Relaxed structures: InGaTe2

In InGaTe2, every In atom was replaced by Li, Ag, Au or Tl. Each began in the structure of InGaTe2, and the atoms and the lattice relaxed within its symmetry.

InGaTe2 (I4/mcm), unstable to distortion according to a learned potential, relaxed in PBEsol (GPAW):
{"group": "I4/mcm", "cell": {"a": 8.021, "c": 6.989}, "sites": [["Ga", "4a", 0, 0, 0.25], ["In", "4b", 0, 0.5, 0.25], ["Te", "8h", 0.1952, 0.3048, 0.5]]}

AgGaTe2 (I4/mcm), unstable to distortion according to a learned potential, relaxed in PBEsol (GPAW):
{"group": "I4/mcm", "cell": {"a": 8.386, "c": 5.674}, "sites": [["Ag", "4b", 0, 0.5, 0.25], ["Ga", "4a", 0, 0, 0.25], ["Te", "8h", 0.2091, 0.2909, 0]]}

TlGaTe2 (I4/mcm), unstable to distortion according to a learned potential, relaxed in PBEsol (GPAW):
{"group": "I4/mcm", "cell": {"a": 7.919, "c": 7.101}, "sites": [["Ga", "4a", 0, 0, 0.25], ["Te", "8h", 0.207, 0.293, 0.5], ["Tl", "4b", 0, 0.5, 0.25]]}

AuGaTe2 (I4/mcm), held on the lattice of InGaTe2, relaxed in PBEsol (GPAW):
{"group": "I4/mcm", "cell": {"a": 8.026, "c": 6.983}, "sites": [["Au", "4b", 0, 0.5, 0.25], ["Ga", "4a", 0, 0, 0.25], ["Te", "8h", 0.1842, 0.3158, 0.5]]}
